Relaxed structures: CaWO4

In CaWO4, a fraction x of the O atoms was replaced by Se. Every composition used one cell of 12 atoms with 8 of these sites, and the atoms and the lattice relaxed.

CaWO4 (I41/a), relaxed in optB88-vdW (SIESTA):
{"group": "I4_1/a", "origin": 2, "cell": {"a": 5.271, "c": 11.441}, "sites": [["Ca", "4a", 0, 0.25, 0.125], ["O", "16f", 0.1536, 0.4941, 0.7114], ["W", "4b", 0, 0.25, 0.625]]}

CaWSeO3 (P1), relaxed in optB88-vdW (SIESTA):
12
Lattice="-0.598 -5.9638 0.4674 -5.8956 -0.5815 0.0388 2.6872 -2.2059 -5.8401" pbc="T T T"
Ca 2.515 -2.36 -5.824
Se 1.181 -4.726 -4.739
O -1.829 -5.897 -4.232
O -1.586 -2.71 -4.161
O 1.361 -1.736 -3.82
W -0.145 -2.485 -3.114
Ca -3.559 -6.69 -2.209
O -0.819 -1.27 -1.967
Se 0.16 -4.23 -1.505
O -4.028 -2.065 -0.883
O -2.848 -5.05 -0.479
W -3.502 -3.471 0.169

CaWSe2O2 (I41), unstable to distortion according to a learned potential, relaxed in r2SCAN (our DFT code):
{"group": "I4_1", "cell": {"a": 6.171, "c": 12.66}, "sites": [["Ca", "4a", 0, 0, 0.967], ["O", "8b", 0.1263, 0.7331, 0.8518], ["Se", "8b", 0.1562, 0.2112, 0.3913], ["W", "4a", 0, 0, 0.5466]]}

CaWSe2O2 (I41), unstable to distortion according to a learned potential, relaxed in optB88-vdW (SIESTA):
{"group": "I4_1", "cell": {"a": 6.151, "c": 12.805}, "sites": [["Ca", "4a", 0, 0, 0.9683], ["O", "8b", 0.1321, 0.7402, 0.8495], ["Se", "8b", 0.1561, 0.2146, 0.3924], ["W", "4a", 0, 0, 0.5479]]}

CaWSe4 (I41/a), relaxed in PBEsol (our DFT code):
{"group": "I4_1/a", "origin": 2, "cell": {"a": 6.4, "c": 15.7}, "sites": [["Ca", "4a", 0, 0.25, 0.125], ["Se", "16f", 0.1372, 0.0201, 0.2934], ["W", "4b", 0, 0.25, 0.625]]}

CaWSe4 (I41/a), relaxed in optB88-vdW (SIESTA):
{"group": "I4_1/a", "origin": 2, "cell": {"a": 6.527, "c": 15.847}, "sites": [["Ca", "4a", 0, 0.25, 0.125], ["Se", "16f", 0.1413, 0.0166, 0.2941], ["W", "4b", 0, 0.25, 0.625]]}
